Relaxed structures: Hf3TiGe2

In Hf3TiGe2, every Ge atom was replaced by Sn or Pb. Each began in the structure of Hf3TiGe2, and the atoms and the lattice relaxed within its symmetry.

Hf3TiGe2 (Fmm2), relaxed in PBEsol (our DFT code):
{"group": "Fmm2", "cell": {"a": 5.203, "b": 9.069, "c": 9.203}, "sites": [["Ge", "8b", 0.25, 0.25, 0.2523], ["Hf", "4a", 0, 0, 0.6505], ["Hf", "8c", 0, 0.1561, 0.0003], ["Ti", "4a", 0, 0, 0.3444]]}

Hf3TiGe2 (Fmm2), relaxed in WC (GPAW):
{"group": "Fmm2", "cell": {"a": 5.216, "b": 9.093, "c": 9.226}, "sites": [["Ge", "8b", 0.25, 0.25, 0.2523], ["Hf", "4a", 0, 0, 0.6502], ["Hf", "8c", 0, 0.1561, 0.0003], ["Ti", "4a", 0, 0, 0.3446]]}

Hf3TiGe2 (Fmm2), relaxed in OFR2 (VASP):
{"group": "Fmm2", "cell": {"a": 5.202, "b": 9.093, "c": 9.205}, "sites": [["Ge", "8b", 0.25, 0.25, 0.2519], ["Hf", "4a", 0, 0, 0.6511], ["Hf", "8c", 0, 0.1559, 0.0001], ["Ti", "4a", 0, 0, 0.3449]]}

Hf3TiGe2 (Fmm2), relaxed in rev-vdW-DF2 (CP2K):
{"group": "Fmm2", "cell": {"a": 5.264, "b": 9.158, "c": 9.28}, "sites": [["Ge", "8b", 0.25, 0.25, 0.2522], ["Hf", "4a", 0, 0, 0.6502], ["Hf", "8c", 0, 0.1562, 0.0002], ["Ti", "4a", 0, 0, 0.345]]}

Hf3TiSn2 (Fmm2), relaxed in r2SCAN (our DFT code):
{"group": "Fmm2", "cell": {"a": 5.577, "b": 9.461, "c": 9.74}, "sites": [["Hf", "4a", 0, 0, 0.1395], ["Hf", "8c", 0, 0.1527, 0.5018], ["Sn", "8b", 0.25, 0.25, 0.2534], ["Ti", "4a", 0, 0, 0.8502]]}

Hf3TiSn2 (Fmm2), relaxed in OFR2 (VASP):
{"group": "Fmm2", "cell": {"a": 5.546, "b": 9.386, "c": 9.675}, "sites": [["Hf", "4a", 0, 0, 0.1393], ["Hf", "8c", 0, 0.1527, 0.5018], ["Sn", "8b", 0.25, 0.25, 0.2534], ["Ti", "4a", 0, 0, 0.8504]]}

Hf3TiSn2 (Fmm2), relaxed in rev-vdW-DF2 (CP2K):
{"group": "Fmm2", "cell": {"a": 5.628, "b": 9.474, "c": 9.812}, "sites": [["Hf", "4a", 0, 0, 0.1367], ["Hf", "8c", 0, 0.1525, 0.5021], ["Sn", "8b", 0.25, 0.25, 0.2537], ["Ti", "4a", 0, 0, 0.8517]]}

Hf3TiPb2 (Fmm2), unstable to distortion according to a learned potential, relaxed in WC (GPAW):
{"group": "Fmm2", "cell": {"a": 5.719, "b": 9.398, "c": 9.783}, "sites": [["Hf", "4a", 0, 0, 0.1339], ["Hf", "8c", 0, 0.1521, 0.5025], ["Pb", "8b", 0.25, 0.25, 0.2542], ["Ti", "4a", 0, 0, 0.8527]]}

Hf3TiPb2 (Fmm2), unstable to distortion according to a learned potential, relaxed in r2SCAN (our DFT code):
{"group": "Fmm2", "cell": {"a": 5.744, "b": 9.495, "c": 9.846}, "sites": [["Hf", "4a", 0, 0, 0.1354], ["Hf", "8c", 0, 0.1519, 0.5021], ["Pb", "8b", 0.25, 0.25, 0.2539], ["Ti", "4a", 0, 0, 0.8527]]}

Hf3TiPb2 (Fmm2), unstable to distortion according to a learned potential, relaxed in OFR2 (VASP):
{"group": "Fmm2", "cell": {"a": 5.707, "b": 9.412, "c": 9.766}, "sites": [["Hf", "4a", 0, 0, 0.1354], ["Hf", "8c", 0, 0.1519, 0.5021], ["Pb", "8b", 0.25, 0.25, 0.2538], ["Ti", "4a", 0, 0, 0.8528]]}

Hf3TiPb2 (Fmm2), unstable to distortion according to a learned potential, relaxed in HSE06 (our DFT code):
{"group": "Fmm2", "cell": {"a": 5.717, "b": 9.534, "c": 9.839}, "sites": [["Hf", "4a", 0, 0, 0.1363], ["Hf", "8c", 0, 0.1518, 0.5018], ["Pb", "8b", 0.25, 0.25, 0.2537], ["Ti", "4a", 0, 0, 0.8528]]}

Hf3TiPb2 (Fmm2), unstable to distortion according to a learned potential, relaxed in rev-vdW-DF2 (CP2K):
{"group": "Fmm2", "cell": {"a": 5.813, "b": 9.503, "c": 10.0}, "sites": [["Hf", "4a", 0, 0, 0.1303], ["Hf", "8c", 0, 0.1522, 0.5028], ["Pb", "8b", 0.25, 0.25, 0.2545], ["Ti", "4a", 0, 0, 0.8552]]}

Hf3TiSn2 (Fmm2), held on the lattice of Hf3TiGe2, relaxed in PBEsol (our DFT code):
{"group": "Fmm2", "cell": {"a": 5.203, "b": 9.069, "c": 9.203}, "sites": [["Hf", "4a", 0, 0, 0.6393], ["Hf", "8c", 0, 0.1487, 0.0021], ["Sn", "8b", 0.25, 0.25, 0.254], ["Ti", "4a", 0, 0, 0.3486]]}

Hf3TiSn2 (Fmm2), held on the lattice of Hf3TiGe2, relaxed in r2SCAN (our DFT code):
{"group": "Fmm2", "cell": {"a": 5.232, "b": 9.159, "c": 9.265}, "sites": [["Hf", "4a", 0, 0, 0.6405], ["Hf", "8c", 0, 0.1487, 0.0017], ["Sn", "8b", 0.25, 0.25, 0.2537], ["Ti", "4a", 0, 0, 0.3487]]}

Hf3TiSn2 (Fmm2), held on the lattice of Hf3TiGe2, relaxed in OFR2 (VASP):
{"group": "Fmm2", "cell": {"a": 5.202, "b": 9.093, "c": 9.205}, "sites": [["Hf", "4a", 0, 0, 0.6403], ["Hf", "8c", 0, 0.1487, 0.0018], ["Sn", "8b", 0.25, 0.25, 0.2537], ["Ti", "4a", 0, 0, 0.3488]]}

Hf3TiSn2 (Fmm2), held on the lattice of Hf3TiGe2, relaxed in rev-vdW-DF2 (CP2K):
{"group": "Fmm2", "cell": {"a": 5.264, "b": 9.158, "c": 9.28}, "sites": [["Hf", "4a", 0, 0, 0.6384], ["Hf", "8c", 0, 0.1485, 0.002], ["Sn", "8b", 0.25, 0.25, 0.254], ["Ti", "4a", 0, 0, 0.3496]]}
